Orthorhombic Nb2W3Pt from first principles

This crystal was built from Nb5Pt (Cmmm) by replacing 60% of the Nb by Ta in an ordered pattern, then replacing Ta by W.

How was it computed?
r2SCAN: meta-GGA DFT (VASP), gave the structure
PBEsol: plane-wave DFT (GPAW), relaxed for itself
SevenNet-l3i5: machine-learned potential, relaxed for itself

Computing times, on virtual CPUs of a shared Intel Xeon server
Method | k-points | One run
r2SCAN (VASP) | 9×9×12 | not given
r2SCAN (GPAW) | 9×9×12 | 4.9 min on 8 CPUs
PBEsol (GPAW) | 9×9×12 | 2 min on 8 CPUs
LAK (VASP) | 9×9×12 | not given
SevenNet-l3i5 | n/a | under 1 s on 1 CPU
PBEsol+DMFT (w2dynamics) | 10×8×8 | not given
One run is the wall time to compute the 6-atom cell from scratch, at fixed geometry with those k-points, plus any analysis of its bands, orbitals and charges, which differs between methods. DMFT's k-points and times are for primitive cells, which can have fewer atoms, and one run covers its bands and all the iterations of its loop.

A machine-learned potential finds that this structure, once disturbed, distorts and gains at least 19 meV per atom. The density of states is a broadened average over interpolated bands, and can be 20% or more from the value at the Fermi level itself.

Where are the atoms?
The crystal is orthorhombic (Cmmm). Its primitive cell in extended XYZ format, in Å:
6
Lattice="2.2054 -6.6116 0 2.2054 6.6116 0 0 0 3.3782" pbc="T T T"
W 0 0 0
W 2.205 -2.215 0
W 2.205 2.215 0
Nb 2.205 -4.478 1.689
Nb 2.205 4.478 1.689
Pt 2.205 0 1.689

What is known of its stability?
At 0 K, SevenNet-l3i5 finds no imaginary vibration in a supercell of 24 atoms. In r2SCAN it is unstable against its elements.

What does the calculation predict?
Method | Formation energy (eV/atom) | Volume per atom (Å³) | Bulk modulus (GPa) | Density of states at E_F (states/eV per atom)
r2SCAN | 0.022 | 16.42 | n/a | 0.96
PBEsol | 0.011 | 16.09 | n/a | 0.99
SevenNet-l3i5 | −0.123 | 16.61 | 244 | n/a

It has no band gap in r2SCAN. Dynamical mean-field theory (PBEsol+DMFT in w2dynamics; U = 3 eV and J = 0.48 eV on Nb d) describes the paramagnet at 600 K. Such results depend on U and J. The paramagnet is a Fermi liquid. It has a mass enhancement of 1.0 and no large unscreened d moment.